Crystal record: NaW7 (P-4m2)

NaW7 was built from Na (Pm-3n) by replacing 87.5% of the Na by W in an ordered pattern.

How was it computed?
Structure relaxed by PBE in the program GPAW. Relaxed separately: the machine-learned potential PET-OMAD-S.

Computing times, on virtual CPUs of a shared server
Method | k-points | One run
PBE (GPAW) | 6×6×6 | 2.1 min on 4 CPUs
PET-OMAD-S | n/a | under 1 s on 1 CPU
One run is the wall time to compute the 8-atom cell from scratch, at fixed geometry with those k-points, plus any analysis of its bands, orbitals and charges, which differs between methods.

The density of states is a broadened average over interpolated bands, and can be 20% or more from the value at the Fermi level itself.

Where are the atoms?
{"space_group": "P-4m2 (No. 115)", "abc_angstrom": [5.071, 5.071, 5.133], "angles": [90, 90, 90], "sites": [["W", "2g", 0, 0.5, 0.2519], ["W", "4k", 0.5, 0.2504, 0.2455], ["W", "1a", 0, 0, 0], ["Na", "1d", 0, 0, 0.5]]}

What does the calculation predict?
Formation energy (eV/atom): PBE gives 0.634, PET-OMAD-S gives 0.630
Volume per atom (Å³): PBE gives 16.50, PET-OMAD-S gives 15.99
Bulk modulus (GPa): PET-OMAD-S gives 258
Density of states within 0.4 eV of E_F (states/eV per atom): PBE gives 0.67

It has no band gap in PBE, and the states at the Fermi level are mainly W d.

What is known of its stability?
At 0 K, PET-OMAD-S finds no imaginary vibration in a supercell of 64 atoms. In PBE it is unstable against its elements.